Relaxed structures: CdSe

In CdSe, one Cd atom in 16 was replaced by Na, Hf or Re. All runs used one cell of 32 atoms, in which the atoms and the lattice relaxed.

Hf substituting for Cd in CdSe (Fm-3m), 1 in 16, relaxed in r2SCAN:
{"group": "Im-3m", "cell": {"a": 11.399}, "sites": [["Cd", "6b", 0, 0, 0.5], ["Cd", "24h", 0, 0.2519, 0.2519], ["Hf", "2a", 0, 0, 0], ["Se", "8c", 0.25, 0.25, 0.25], ["Se", "12d", 0, 0.25, 0.5], ["Se", "12e", 0, 0, 0.2375]]}

Hf substituting for Cd in CdSe (Fm-3m), 1 in 16, relaxed in PBEsol:
{"group": "Im-3m", "cell": {"a": 11.28}, "sites": [["Cd", "6b", 0, 0, 0.5], ["Cd", "24h", 0, 0.2518, 0.2518], ["Hf", "2a", 0, 0, 0], ["Se", "8c", 0.25, 0.25, 0.25], ["Se", "12d", 0, 0.25, 0.5], ["Se", "12e", 0, 0, 0.2387]]}

Re substituting for Cd in CdSe (Fm-3m), 1 in 16, spin-polarized, relaxed in r2SCAN:
{"group": "Im-3", "cell": {"a": 11.355}, "sites": [["Cd", "6b", 0, 0, 0.5], ["Cd", "24g", 0, 0.25, 0.2501], ["Re", "2a", 0, 0, 0], ["Se", "8c", 0.25, 0.25, 0.25], ["Se", "12d", 0, 0, 0.2278], ["Se", "12e", 0, 0.2497, 0.5]]}
